Relaxed structures: Nb3Ga

The amount of Al in Nb3Ga was varied, by putting it in place of one Ga atom in cells of 32 and 16 atoms. In each cell the atoms and the lattice relaxed.

Nb3Ga (Pm-3n), relaxed in PBEsol (VASP):
{"group": "Pm-3n", "cell": {"a": 5.141}, "sites": [["Ga", "2a", 0, 0, 0], ["Nb", "6c", 0, 0.5, 0.25]]}

Al substituting for Ga in Nb3Ga (Pm-3n), 12.5% Al, relaxed in PBE (Quantum ESPRESSO):
{"group": "Im-3", "cell": {"a": 10.354}, "sites": [["Al", "2a", 0, 0, 0], ["Ga", "6b", 0, 0, 0.5], ["Ga", "8c", 0.25, 0.25, 0.25], ["Nb", "24g", 0, 0.2498, 0.3754], ["Nb", "24g", 0, 0.25, 0.1248]]}

Al substituting for Ga in Nb3Ga (Pm-3n), 12.5% Al, relaxed in PBEsol (VASP):
{"group": "Im-3", "cell": {"a": 10.283}, "sites": [["Al", "2a", 0, 0, 0], ["Ga", "6b", 0, 0, 0.5], ["Ga", "8c", 0.25, 0.25, 0.25], ["Nb", "24g", 0, 0.2496, 0.3754], ["Nb", "24g", 0, 0.2506, 0.1249]]}

Al substituting for Ga in Nb3Ga (Pm-3n), 25% Al, relaxed in PBE (Quantum ESPRESSO):
{"group": "Fm-3", "cell": {"a": 10.362}, "sites": [["Al", "4a", 0, 0, 0], ["Ga", "4b", 0, 0, 0.5], ["Ga", "8c", 0.25, 0.25, 0.25], ["Nb", "48h", 0, 0.2499, 0.3758]]}

Al substituting for Ga in Nb3Ga (Pm-3n), 25% Al, relaxed in PBEsol (VASP):
{"group": "Fm-3", "cell": {"a": 10.292}, "sites": [["Al", "4a", 0, 0, 0], ["Ga", "4b", 0, 0, 0.5], ["Ga", "8c", 0.25, 0.25, 0.25], ["Nb", "48h", 0, 0.2493, 0.3756]]}
